Relaxed structures: InGa5Sb6

In InGa5Sb6, every Sb atom was replaced by N, As or Bi. Each began in the structure of InGa5Sb6, and the atoms and the lattice relaxed within its symmetry.

InGa5Sb6 (P3m1), relaxed in r2SCAN+D3(BJ)+SOC:
{"group": "P3m1", "cell": {"a": 4.364, "c": 21.422}, "sites": [["Ga", "1a", 0, 0, 0.3335], ["Ga", "1b", "1/3", "2/3", 0.0064], ["Ga", "1b", "1/3", "2/3", 0.4969], ["Ga", "1c", "2/3", "1/3", 0.1699], ["Ga", "1c", "2/3", "1/3", 0.6605], ["In", "1a", 0, 0, 0.8317], ["Sb", "1a", 0, 0, 0.21], ["Sb", "1a", 0, 0, 0.7007], ["Sb", "1b", "1/3", "2/3", 0.3735], ["Sb", "1b", "1/3", "2/3", 0.8834], ["Sb", "1c", "2/3", "1/3", 0.0464], ["Sb", "1c", "2/3", "1/3", 0.5371]]}

InGa5Sb6 (P3m1), relaxed in revPBE0:
{"group": "P3m1", "cell": {"a": 4.404, "c": 21.642}, "sites": [["Ga", "1a", 0, 0, 0.3333], ["Ga", "1b", "1/3", "2/3", 0.0057], ["Ga", "1b", "1/3", "2/3", 0.4971], ["Ga", "1c", "2/3", "1/3", 0.1694], ["Ga", "1c", "2/3", "1/3", 0.661], ["In", "1a", 0, 0, 0.8325], ["Sb", "1a", 0, 0, 0.2098], ["Sb", "1a", 0, 0, 0.7015], ["Sb", "1b", "1/3", "2/3", 0.3736], ["Sb", "1b", "1/3", "2/3", 0.8827], ["Sb", "1c", "2/3", "1/3", 0.0459], ["Sb", "1c", "2/3", "1/3", 0.5375]]}

InGa5N6 (P3m1), relaxed in r2SCAN+D3(BJ)+SOC:
{"group": "P3m1", "cell": {"a": 3.224, "c": 15.904}, "sites": [["Ga", "1a", 0, 0, 0.3329], ["Ga", "1b", "1/3", "2/3", 0.0096], ["Ga", "1b", "1/3", "2/3", 0.4947], ["Ga", "1c", "2/3", "1/3", 0.1712], ["Ga", "1c", "2/3", "1/3", 0.6565], ["In", "1a", 0, 0, 0.8321], ["N", "1a", 0, 0, 0.2111], ["N", "1a", 0, 0, 0.6961], ["N", "1b", "1/3", "2/3", 0.3728], ["N", "1b", "1/3", "2/3", 0.8893], ["N", "1c", "2/3", "1/3", 0.0493], ["N", "1c", "2/3", "1/3", 0.5345]]}

InGa5N6 (P3m1), relaxed in revPBE0:
{"group": "P3m1", "cell": {"a": 3.246, "c": 15.988}, "sites": [["Ga", "1a", 0, 0, 0.3329], ["Ga", "1b", "1/3", "2/3", 0.009], ["Ga", "1b", "1/3", "2/3", 0.4949], ["Ga", "1c", "2/3", "1/3", 0.1709], ["Ga", "1c", "2/3", "1/3", 0.657], ["In", "1a", 0, 0, 0.8326], ["N", "1a", 0, 0, 0.2109], ["N", "1a", 0, 0, 0.6968], ["N", "1b", "1/3", "2/3", 0.3729], ["N", "1b", "1/3", "2/3", 0.8884], ["N", "1c", "2/3", "1/3", 0.0489], ["N", "1c", "2/3", "1/3", 0.5348]]}

InGa5N6 (P3m1), relaxed in HSE06:
{"group": "P3m1", "cell": {"a": 3.234, "c": 15.931}, "sites": [["Ga", "1a", 0, 0, 0.3329], ["Ga", "1b", "1/3", "2/3", 0.0091], ["Ga", "1b", "1/3", "2/3", 0.4949], ["Ga", "1c", "2/3", "1/3", 0.171], ["Ga", "1c", "2/3", "1/3", 0.6569], ["In", "1a", 0, 0, 0.8325], ["N", "1a", 0, 0, 0.2109], ["N", "1a", 0, 0, 0.6967], ["N", "1b", "1/3", "2/3", 0.3729], ["N", "1b", "1/3", "2/3", 0.8885], ["N", "1c", "2/3", "1/3", 0.0489], ["N", "1c", "2/3", "1/3", 0.5348]]}

InGa5As6 (P3m1), relaxed in r2SCAN+D3(BJ)+SOC:
{"group": "P3m1", "cell": {"a": 4.038, "c": 19.824}, "sites": [["As", "1a", 0, 0, 0.2101], ["As", "1a", 0, 0, 0.7], ["As", "1b", "1/3", "2/3", 0.3733], ["As", "1b", "1/3", "2/3", 0.8845], ["As", "1c", "2/3", "1/3", 0.0468], ["As", "1c", "2/3", "1/3", 0.5366], ["Ga", "1a", 0, 0, 0.3333], ["Ga", "1b", "1/3", "2/3", 0.0069], ["Ga", "1b", "1/3", "2/3", 0.4965], ["Ga", "1c", "2/3", "1/3", 0.17], ["Ga", "1c", "2/3", "1/3", 0.6598], ["In", "1a", 0, 0, 0.8321]]}

InGa5As6 (P3m1), relaxed in revPBE0:
{"group": "P3m1", "cell": {"a": 4.083, "c": 20.065}, "sites": [["As", "1a", 0, 0, 0.21], ["As", "1a", 0, 0, 0.7005], ["As", "1b", "1/3", "2/3", 0.3734], ["As", "1b", "1/3", "2/3", 0.8838], ["As", "1c", "2/3", "1/3", 0.0465], ["As", "1c", "2/3", "1/3", 0.5369], ["Ga", "1a", 0, 0, 0.3333], ["Ga", "1b", "1/3", "2/3", 0.0065], ["Ga", "1b", "1/3", "2/3", 0.4967], ["Ga", "1c", "2/3", "1/3", 0.1698], ["Ga", "1c", "2/3", "1/3", 0.6602], ["In", "1a", 0, 0, 0.8324]]}

InGa5Bi6 (P3m1), relaxed in PBEsol:
{"group": "P3m1", "cell": {"a": 4.521, "c": 22.237}, "sites": [["Bi", "1a", 0, 0, 0.2103], ["Bi", "1a", 0, 0, 0.7], ["Bi", "1b", "1/3", "2/3", 0.3737], ["Bi", "1b", "1/3", "2/3", 0.8839], ["Bi", "1c", "2/3", "1/3", 0.0471], ["Bi", "1c", "2/3", "1/3", 0.5369], ["Ga", "1a", 0, 0, 0.3337], ["Ga", "1b", "1/3", "2/3", 0.0069], ["Ga", "1b", "1/3", "2/3", 0.497], ["Ga", "1c", "2/3", "1/3", 0.1706], ["Ga", "1c", "2/3", "1/3", 0.6601], ["In", "1a", 0, 0, 0.8299]]}

InGa5Bi6 (P3m1), relaxed in r2SCAN+D3(BJ)+SOC:
{"group": "P3m1", "cell": {"a": 4.534, "c": 22.237}, "sites": [["Bi", "1a", 0, 0, 0.2098], ["Bi", "1a", 0, 0, 0.7002], ["Bi", "1b", "1/3", "2/3", 0.3735], ["Bi", "1b", "1/3", "2/3", 0.8834], ["Bi", "1c", "2/3", "1/3", 0.0464], ["Bi", "1c", "2/3", "1/3", 0.5368], ["Ga", "1a", 0, 0, 0.3336], ["Ga", "1b", "1/3", "2/3", 0.0069], ["Ga", "1b", "1/3", "2/3", 0.4972], ["Ga", "1c", "2/3", "1/3", 0.1704], ["Ga", "1c", "2/3", "1/3", 0.6606], ["In", "1a", 0, 0, 0.8311]]}

InGa5Bi6 (P3m1), relaxed in HSE06:
{"group": "P3m1", "cell": {"a": 4.536, "c": 22.307}, "sites": [["Bi", "1a", 0, 0, 0.21], ["Bi", "1a", 0, 0, 0.7011], ["Bi", "1b", "1/3", "2/3", 0.3735], ["Bi", "1b", "1/3", "2/3", 0.8831], ["Bi", "1c", "2/3", "1/3", 0.0466], ["Bi", "1c", "2/3", "1/3", 0.5372], ["Ga", "1a", 0, 0, 0.3336], ["Ga", "1b", "1/3", "2/3", 0.0061], ["Ga", "1b", "1/3", "2/3", 0.4969], ["Ga", "1c", "2/3", "1/3", 0.1702], ["Ga", "1c", "2/3", "1/3", 0.6604], ["In", "1a", 0, 0, 0.8313]]}

InGa5Bi6 (P3m1), held on the lattice of InGa5Sb6, relaxed in r2SCAN:
{"group": "P3m1", "cell": {"a": 4.387, "c": 21.502}, "sites": [["Bi", "1a", 0, 0, 0.21], ["Bi", "1a", 0, 0, 0.6999], ["Bi", "1b", "1/3", "2/3", 0.3733], ["Bi", "1b", "1/3", "2/3", 0.8838], ["Bi", "1c", "2/3", "1/3", 0.0467], ["Bi", "1c", "2/3", "1/3", 0.5367], ["Ga", "1a", 0, 0, 0.3338], ["Ga", "1b", "1/3", "2/3", 0.0071], ["Ga", "1b", "1/3", "2/3", 0.4971], ["Ga", "1c", "2/3", "1/3", 0.1706], ["Ga", "1c", "2/3", "1/3", 0.6604], ["In", "1a", 0, 0, 0.8306]]}

InGa5Bi6 (P3m1), held on the lattice of InGa5Sb6, relaxed in PBEsol:
{"group": "P3m1", "cell": {"a": 4.371, "c": 21.437}, "sites": [["Bi", "1a", 0, 0, 0.2099], ["Bi", "1a", 0, 0, 0.6998], ["Bi", "1b", "1/3", "2/3", 0.3733], ["Bi", "1b", "1/3", "2/3", 0.8838], ["Bi", "1c", "2/3", "1/3", 0.0466], ["Bi", "1c", "2/3", "1/3", 0.5366], ["Ga", "1a", 0, 0, 0.3339], ["Ga", "1b", "1/3", "2/3", 0.0073], ["Ga", "1b", "1/3", "2/3", 0.4972], ["Ga", "1c", "2/3", "1/3", 0.1707], ["Ga", "1c", "2/3", "1/3", 0.6605], ["In", "1a", 0, 0, 0.8305]]}

InGa5Bi6 (P3m1), held on the lattice of InGa5Sb6, relaxed in r2SCAN+D3(BJ)+SOC:
{"group": "P3m1", "cell": {"a": 4.364, "c": 21.421}, "sites": [["Bi", "1a", 0, 0, 0.2099], ["Bi", "1a", 0, 0, 0.6997], ["Bi", "1b", "1/3", "2/3", 0.3734], ["Bi", "1b", "1/3", "2/3", 0.8842], ["Bi", "1c", "2/3", "1/3", 0.0467], ["Bi", "1c", "2/3", "1/3", 0.5365], ["Ga", "1a", 0, 0, 0.3337], ["Ga", "1b", "1/3", "2/3", 0.0075], ["Ga", "1b", "1/3", "2/3", 0.4971], ["Ga", "1c", "2/3", "1/3", 0.1706], ["Ga", "1c", "2/3", "1/3", 0.6603], ["In", "1a", 0, 0, 0.8304]]}
